Relaxed structures: Ni3Sn

Films of Ni3Sn with (10-10) faces were cut to different thicknesses. Each has the bulk's composition, and bare surfaces. The in-plane lattice was held at the bulk's, and all atoms relaxed.

The (10-10) surface of Ni3Sn (P63/mmc), 4.5 Å film, relaxed in r2SCAN:
8
Lattice="5.2449 0 0 0 4.2081 0 0 0 16.0198" pbc="T T F"
Sn 0 3.156 6.465
Ni 2.622 3.156 6.931
Ni 1.3 1.052 7.178
Ni 3.945 1.052 7.178
Ni 1.3 3.156 8.842
Ni 3.945 3.156 8.842
Ni 2.622 1.052 9.088
Sn 0 1.052 9.555

The (10-10) surface of Ni3Sn (P63/mmc), 4.5 Å film, relaxed in PBEsol:
8
Lattice="5.2307 0 0 0 4.1935 0 0 0 16.0198" pbc="T T F"
Sn 0 3.145 6.475
Ni 2.615 3.145 6.93
Ni 1.301 1.048 7.172
Ni 3.93 1.048 7.172
Ni 1.301 3.145 8.847
Ni 3.93 3.145 8.847
Ni 2.615 1.048 9.089
Sn 0 1.048 9.545

The (10-10) surface of Ni3Sn (P63/mmc), 9.1 Å film, relaxed in r2SCAN:
16
Lattice="5.2449 0 0 0 4.2081 0 0 0 20.5495" pbc="T T F"
Sn 0 3.156 6.454
Ni 2.622 3.156 6.767
Ni 1.381 1.052 7.269
Ni 3.864 1.052 7.269
Ni 1.331 3.156 8.77
Ni 3.914 3.156 8.77
Ni 2.622 1.052 9.441
Sn 0 1.052 9.504
Sn 2.622 3.156 11.046
Ni 0 3.156 11.109
Ni 1.291 1.052 11.78
Ni 3.954 1.052 11.78
Ni 1.242 3.156 13.28
Ni 4.003 3.156 13.28
Ni 0 1.052 13.782
Sn 2.622 1.052 14.095

The (10-10) surface of Ni3Sn (P63/mmc), 13.6 Å film, relaxed in r2SCAN:
24
Lattice="5.2449 0 0 0 4.2081 0 0 0 25.0792" pbc="T T F"
Sn 0 3.156 6.448
Ni 2.622 3.156 6.758
Ni 1.384 1.052 7.264
Ni 3.861 1.052 7.264
Ni 1.332 3.156 8.76
Ni 3.913 3.156 8.76
Ni 2.622 1.052 9.446
Sn 0 1.052 9.499
Sn 2.622 3.156 11.032
Ni 0 3.156 11.091
Ni 1.253 1.052 11.811
Ni 3.992 1.052 11.811
Ni 1.253 3.156 13.268
Ni 3.992 3.156 13.268
Ni 0 1.052 13.988
Sn 2.622 1.052 14.047
Sn 0 3.156 15.58
Ni 2.622 3.156 15.633
Ni 1.332 1.052 16.32
Ni 3.913 1.052 16.32
Ni 1.384 3.156 17.815
Ni 3.861 3.156 17.815
Ni 2.622 1.052 18.321
Sn 0 1.052 18.632

The (10-10) surface of Ni3Sn (P63/mmc), 13.6 Å film, relaxed in PBEsol:
24
Lattice="5.2307 0 0 0 4.1935 0 0 0 25.0792" pbc="T T F"
Sn 0 3.145 6.463
Ni 2.615 3.145 6.767
Ni 1.382 1.048 7.276
Ni 3.849 1.048 7.276
Ni 1.328 3.145 8.77
Ni 3.902 3.145 8.77
Sn 0 1.048 9.507
Ni 2.615 1.048 9.454
Sn 2.615 3.145 11.035
Ni 0 3.145 11.097
Ni 1.25 1.048 11.813
Ni 3.98 1.048 11.813
Ni 1.25 3.145 13.267
Ni 3.98 3.145 13.267
Ni 0 1.048 13.982
Sn 2.615 1.048 14.044
Sn 0 3.145 15.573
Ni 2.615 3.145 15.625
Ni 1.328 1.048 16.31
Ni 3.902 1.048 16.31
Ni 1.382 3.145 17.803
Ni 3.849 3.145 17.803
Ni 2.615 1.048 18.312
Sn 0 1.048 18.616
